LaAlP2O6 (R-3m)

LaAlP2O6 was derived from LaAlB2O6 (R-3) by replacing B by P.

Structure relaxed by PBEsol in the program VASP. Also run on that structure: the hybrid HSE06 (VASP). Relaxed separately: the machine-learned potential MACE-MPA-0 and r2SCAN (VASP).

Computing times, on virtual CPUs of a shared AMD EPYC server
Method | k-points | One run
PBEsol (VASP) | 7×7×7 | 2.6 min on 1 CPU
r2SCAN (VASP) | 7×7×7 | 4.2 min on 2 CPUs
HSE06 (VASP) | 3×3×3 | 15 min on 4 CPUs
RPA@r2SCAN (VASP) | n/a | 46 min on 16 CPUs
HSE06+BSE (VASP) | 6×6×6 | 16 min on 16 CPUs
MACE-MPA-0 | n/a | under 1 s on 1 CPU
One run is the wall time to compute the 10-atom cell from scratch, at fixed geometry with those k-points, plus any analysis of its bands, orbitals and charges, which differs between methods. Semilocal runs correct the energies, forces and stresses of HSE06 (VASP) for a coarse k-mesh, and a single run's time leaves them out. The time of a method with +BSE in its name includes its semilocal bands and screening, but not the run whose gap it borrows. The RPA's time for a cell covers about twenty starts of its program, on the primitive cell and several k-meshes, which count as one run.

A machine-learned potential finds that this structure, once disturbed, distorts and gains at least 12 meV per atom. The formation energy's elemental references include orthorhombic P. The HSE06 k-mesh is coarse, which can put its gap about 0.05 eV off.

Property | Method and value
Band gap (eV) | PBEsol gives 2.85, HSE06 gives 4.32, r2SCAN gives 3.20
Formation energy (eV/atom) | PBEsol gives −2.646, MACE-MPA-0 gives −2.636, r2SCAN gives −2.816
Volume per atom (Å³) | PBEsol gives 11.42, MACE-MPA-0 gives 11.81, r2SCAN gives 11.53
Harmonic-mean electron mass (m_e) | HSE06 gives 0.594

In PBEsol the gap is nearly direct; the valence edge is mainly O p and P p; the conduction edge is mainly La f.

At 0 K, MACE-MPA-0 finds it unstable against strain. The RPA's numerical error is about 5 meV per atom in a crystal with a clear gap and 15 in one without, or at times three times that, so it doesn't resolve smaller differences. In RPA@r2SCAN (VASP), at the PBEsol geometry and so with some strain energy, this crystal's formation energy from the elements is −2.759 eV/atom.

The crystal is trigonal (R-3m). Its primitive cell in fractional coordinates:
a, b, c = 5.075, 5.075, 5.9 Å; α, β, γ = 115.47°, 90°, 120°
P 0.1992 0.3984 0.5976
P 0.8008 0.6016 0.4024
O 0.4084 0.8168 0.733
O 0.5916 0.1832 0.267
O 0.9162 0.3246 0.733
O 0.0838 0.6754 0.267
O 0.4084 0.3246 0.733
O 0.5916 0.6754 0.267
Al 0.5 0 0.5
La 0 0 0

Al has 6 O at 1.91 Å.